Relaxed structures: CaPb2Te3

Superlattices of CaPb2Te3 and CaPb2Se3 were built with (010) interfaces. Each has n planes of Te and then n of Se, and n was varied. Each stands free: its atoms and lattice relaxed, so the two kinds of layer share one in-plane lattice. The two pure crystals are given unstrained, in the same structure.

CaPb2Te3 (Immm), relaxed in HSE06 (VASP):
{"group": "Immm", "cell": {"a": 4.581, "b": 6.473, "c": 13.776}, "sites": [["Ca", "2a", 0, 0, 0], ["Pb", "4i", 0, 0, 0.333], ["Te", "2d", 0, 0.5, 0], ["Te", "4j", 0, 0.5, 0.3368]]}

Ca2Pb4Te3Se3 (Pmmm), 1 + 1 superlattice, relaxed in PBEsol (VASP):
{"group": "Pmmm", "cell": {"a": 4.402, "b": 6.256, "c": 13.264}, "sites": [["Ca", "1a", 0, 0, 0], ["Ca", "1h", 0.5, 0.5, 0.5], ["Pb", "2q", 0, 0, 0.3324], ["Pb", "2t", 0.5, 0.5, 0.1676], ["Se", "1d", 0.5, 0, 0.5], ["Se", "2s", 0.5, 0, 0.1611], ["Te", "1e", 0, 0.5, 0], ["Te", "2r", 0, 0.5, 0.3377]]}

Ca2Pb4Te3Se3 (Pmmm), 1 + 1 superlattice, relaxed in r2SCAN (VASP):
{"group": "Pmmm", "cell": {"a": 4.458, "b": 6.335, "c": 13.434}, "sites": [["Ca", "1a", 0, 0, 0], ["Ca", "1h", 0.5, 0.5, 0.5], ["Pb", "2q", 0, 0, 0.3323], ["Pb", "2t", 0.5, 0.5, 0.1673], ["Se", "1d", 0.5, 0, 0.5], ["Se", "2s", 0.5, 0, 0.1603], ["Te", "1e", 0, 0.5, 0], ["Te", "2r", 0, 0.5, 0.338]]}

Ca2Pb4Te3Se3 (Pmmn), 2 + 2 superlattice, relaxed in PBEsol (VASP):
{"group": "Pmmn", "origin": 2, "cell": {"a": 4.405, "b": 13.269, "c": 12.461}, "sites": [["Ca", "2a", 0.25, 0.25, 0.3834], ["Ca", "2a", 0.25, 0.25, 0.8611], ["Pb", "4e", 0.25, 0.5819, 0.381], ["Pb", "4e", 0.25, 0.5826, 0.8652], ["Se", "2a", 0.25, 0.25, 0.6208], ["Se", "4e", 0.25, 0.5891, 0.6224], ["Te", "2a", 0.25, 0.25, 0.1258], ["Te", "4e", 0.25, 0.5878, 0.1246]]}

Ca2Pb4Te3Se3 (Pmmn), 2 + 2 superlattice, relaxed in r2SCAN (VASP):
{"group": "Pmmn", "origin": 2, "cell": {"a": 4.463, "b": 13.447, "c": 12.62}, "sites": [["Ca", "2a", 0.25, 0.25, 0.3842], ["Ca", "2a", 0.25, 0.25, 0.8619], ["Pb", "4e", 0.25, 0.582, 0.3818], ["Pb", "4e", 0.25, 0.5828, 0.8652], ["Se", "2a", 0.25, 0.25, 0.621], ["Se", "4e", 0.25, 0.5899, 0.6219], ["Te", "2a", 0.25, 0.25, 0.1274], ["Te", "4e", 0.25, 0.588, 0.1256]]}

CaPb2Se3 (Immm), relaxed in PBEsol (VASP):
{"group": "Immm", "cell": {"a": 4.262, "b": 6.044, "c": 12.854}, "sites": [["Ca", "2a", 0, 0, 0], ["Pb", "4i", 0, 0, 0.3327], ["Se", "2d", 0, 0.5, 0], ["Se", "4j", 0, 0.5, 0.3406]]}

CaPb2Se3 (Immm), relaxed in r2SCAN (VASP):
{"group": "Immm", "cell": {"a": 4.31, "b": 6.113, "c": 13.009}, "sites": [["Ca", "2a", 0, 0, 0], ["Pb", "4i", 0, 0, 0.3328], ["Se", "2d", 0, 0.5, 0], ["Se", "4j", 0, 0.5, 0.341]]}
